Relaxed structures: In2B2Al3As7

In In2B2Al3As7, every As atom was replaced by P or Sb. Each began in the structure of In2B2Al3As7, and the atoms and the lattice relaxed within its symmetry.

In2B2Al3As7 (R3m), relaxed in TM (VASP):
{"group": "R3m", "cell": {"a": 3.902, "c": 68.402}, "sites": [["Al", "3a", 0, 0, 0.003], ["Al", "3a", 0, 0, 0.4242], ["Al", "3a", 0, 0, 0.8606], ["As", "3a", 0, 0, 0.0389], ["As", "3a", 0, 0, 0.1813], ["As", "3a", 0, 0, 0.3236], ["As", "3a", 0, 0, 0.4596], ["As", "3a", 0, 0, 0.602], ["As", "3a", 0, 0, 0.7448], ["As", "3a", 0, 0, 0.8965], ["B", "3a", 0, 0, 0.572], ["B", "3a", 0, 0, 0.7144], ["In", "3a", 0, 0, 0.1433], ["In", "3a", 0, 0, 0.2857]]}

In2B2Al3P7 (R3m), relaxed in PBEsol (VASP):
{"group": "R3m", "cell": {"a": 3.759, "c": 65.894}, "sites": [["Al", "3a", 0, 0, 0.1391], ["Al", "3a", 0, 0, 0.5758], ["Al", "3a", 0, 0, 0.9971], ["B", "3a", 0, 0, 0.2854], ["B", "3a", 0, 0, 0.4275], ["In", "3a", 0, 0, 0.7146], ["In", "3a", 0, 0, 0.8568], ["P", "3a", 0, 0, 0.1032], ["P", "3a", 0, 0, 0.2556], ["P", "3a", 0, 0, 0.3981], ["P", "3a", 0, 0, 0.5404], ["P", "3a", 0, 0, 0.6766], ["P", "3a", 0, 0, 0.8187], ["P", "3a", 0, 0, 0.9611]]}

In2B2Al3Sb7 (R3m), relaxed in r2SCAN (VASP):
{"group": "R3m", "cell": {"a": 4.27, "c": 74.23}, "sites": [["Al", "3a", 0, 0, 0.0026], ["Al", "3a", 0, 0, 0.4247], ["Al", "3a", 0, 0, 0.8602], ["B", "3a", 0, 0, 0.572], ["B", "3a", 0, 0, 0.7143], ["In", "3a", 0, 0, 0.1431], ["In", "3a", 0, 0, 0.2855], ["Sb", "3a", 0, 0, 0.0387], ["Sb", "3a", 0, 0, 0.1809], ["Sb", "3a", 0, 0, 0.3233], ["Sb", "3a", 0, 0, 0.4604], ["Sb", "3a", 0, 0, 0.6027], ["Sb", "3a", 0, 0, 0.7453], ["Sb", "3a", 0, 0, 0.8963]]}

In2B2Al3Sb7 (R3m), relaxed in PBEsol (VASP):
{"group": "R3m", "cell": {"a": 4.241, "c": 74.052}, "sites": [["Al", "3a", 0, 0, 0.0027], ["Al", "3a", 0, 0, 0.4247], ["Al", "3a", 0, 0, 0.8604], ["B", "3a", 0, 0, 0.5719], ["B", "3a", 0, 0, 0.7141], ["In", "3a", 0, 0, 0.1432], ["In", "3a", 0, 0, 0.2855], ["Sb", "3a", 0, 0, 0.0388], ["Sb", "3a", 0, 0, 0.1809], ["Sb", "3a", 0, 0, 0.3231], ["Sb", "3a", 0, 0, 0.4604], ["Sb", "3a", 0, 0, 0.6026], ["Sb", "3a", 0, 0, 0.7451], ["Sb", "3a", 0, 0, 0.8966]]}

In2B2Al3Sb7 (R3m), relaxed in TM (VASP):
{"group": "R3m", "cell": {"a": 4.22, "c": 73.985}, "sites": [["Al", "3a", 0, 0, 0.0029], ["Al", "3a", 0, 0, 0.4245], ["Al", "3a", 0, 0, 0.8605], ["B", "3a", 0, 0, 0.5718], ["B", "3a", 0, 0, 0.7141], ["In", "3a", 0, 0, 0.1433], ["In", "3a", 0, 0, 0.2857], ["Sb", "3a", 0, 0, 0.0389], ["Sb", "3a", 0, 0, 0.1809], ["Sb", "3a", 0, 0, 0.3233], ["Sb", "3a", 0, 0, 0.4601], ["Sb", "3a", 0, 0, 0.6025], ["Sb", "3a", 0, 0, 0.745], ["Sb", "3a", 0, 0, 0.8966]]}

In2B2Al3P7 (R3m), held on the lattice of In2B2Al3As7, relaxed in r2SCAN (VASP):
{"group": "R3m", "cell": {"a": 3.936, "c": 68.432}, "sites": [["Al", "3a", 0, 0, 0.1395], ["Al", "3a", 0, 0, 0.5759], ["Al", "3a", 0, 0, 0.9973], ["B", "3a", 0, 0, 0.2846], ["B", "3a", 0, 0, 0.4268], ["In", "3a", 0, 0, 0.7152], ["In", "3a", 0, 0, 0.8575], ["P", "3a", 0, 0, 0.1035], ["P", "3a", 0, 0, 0.2552], ["P", "3a", 0, 0, 0.3978], ["P", "3a", 0, 0, 0.5403], ["P", "3a", 0, 0, 0.6764], ["P", "3a", 0, 0, 0.8186], ["P", "3a", 0, 0, 0.9613]]}

In2B2Al3P7 (R3m), held on the lattice of In2B2Al3As7, relaxed in PBEsol (VASP):
{"group": "R3m", "cell": {"a": 3.921, "c": 68.474}, "sites": [["Al", "3a", 0, 0, 0.1394], ["Al", "3a", 0, 0, 0.5759], ["Al", "3a", 0, 0, 0.9973], ["B", "3a", 0, 0, 0.2847], ["B", "3a", 0, 0, 0.4269], ["In", "3a", 0, 0, 0.7152], ["In", "3a", 0, 0, 0.8574], ["P", "3a", 0, 0, 0.1032], ["P", "3a", 0, 0, 0.2554], ["P", "3a", 0, 0, 0.3979], ["P", "3a", 0, 0, 0.5403], ["P", "3a", 0, 0, 0.6766], ["P", "3a", 0, 0, 0.8187], ["P", "3a", 0, 0, 0.9611]]}

In2B2Al3P7 (R3m), held on the lattice of In2B2Al3As7, relaxed in TM (VASP):
{"group": "R3m", "cell": {"a": 3.902, "c": 68.396}, "sites": [["Al", "3a", 0, 0, 0.1393], ["Al", "3a", 0, 0, 0.5761], ["Al", "3a", 0, 0, 0.9971], ["B", "3a", 0, 0, 0.2847], ["B", "3a", 0, 0, 0.427], ["In", "3a", 0, 0, 0.715], ["In", "3a", 0, 0, 0.8573], ["P", "3a", 0, 0, 0.1034], ["P", "3a", 0, 0, 0.2554], ["P", "3a", 0, 0, 0.398], ["P", "3a", 0, 0, 0.5406], ["P", "3a", 0, 0, 0.6763], ["P", "3a", 0, 0, 0.8186], ["P", "3a", 0, 0, 0.9612]]}
